Orthorhombic CaLaPt4 from first principles

CaLaPt4 was derived from CaLaAu4 (Imm2) by replacing Au by Pt.

We optimised the atoms and lattice with plane-wave r2SCAN in our DFT code, keeping the symmetry. For comparison we relaxed it with the hybrid HSE06 (our DFT code), PBEsol (our DFT code) and r2SCAN+SOC (our DFT code).

Computing times, on virtual CPUs of a shared AMD EPYC server
Method | k-points | One run
r2SCAN (our DFT code) | 10×10×10 | 2.5 min on 1 CPU
PBEsol (our DFT code) | 10×10×10 | 1.7 min on 1 CPU
r2SCAN+SOC (our DFT code) | 10×10×10 | 1.7 min on 6 CPUs
rMS-RPBEl (VASP) | 10×10×10 | not given
HISS (our DFT code) | 8×8×8 | 2.5 min on 8 CPUs
HSE06 (our DFT code) | 8×8×8 | 87 s on 8 CPUs
One run is the wall time to compute the 6-atom cell from scratch, at fixed geometry with those k-points, plus any analysis of its bands, orbitals and charges, which differs between methods.

HSE06 tends to make a metal's bands too wide and its moments too large, so a GGA is often nearer to measurement. The density of states is a broadened average over interpolated bands, and can be 20% or more from the value at the Fermi level itself.

Formation energy (eV/atom): r2SCAN gives −0.986, HSE06 gives −0.968, PBEsol gives −0.807, r2SCAN+SOC gives −0.949
Volume per atom (Å³): r2SCAN gives 22.26, HSE06 gives 22.32, PBEsol gives 21.65, r2SCAN+SOC gives 22.26
Bulk modulus (GPa): PBEsol gives 108
Density of states at E_F (states/eV per atom): r2SCAN gives 0.79, HSE06 gives 0.69, PBEsol gives 0.81, r2SCAN+SOC gives 0.67
Shear modulus (GPa): PBEsol gives 25
Debye temperature from elasticity (K): PBEsol gives 171
Highest phonon at Γ (cm⁻¹): r2SCAN gives 193, PBEsol gives 199

It has no band gap in r2SCAN, and the states at the Fermi level are mainly Pt d. It has none in HISS or HSE06 either.

At 0 K, r2SCAN finds no imaginary vibration at the zone centre.

The crystal is orthorhombic (Immm). Its primitive cell in extended XYZ format, in Å:
6
Lattice="-2.18 4.0026 3.8275 2.18 -4.0026 3.8275 2.18 4.0026 -3.8275" pbc="T T T"
Ca 0 0 7.346
La 2.18 0 3.518
Pt 0 2.028 4.783
Pt 2.18 1.975 0.956
Pt 0 2.028 2.254
Pt 2.18 1.975 -1.574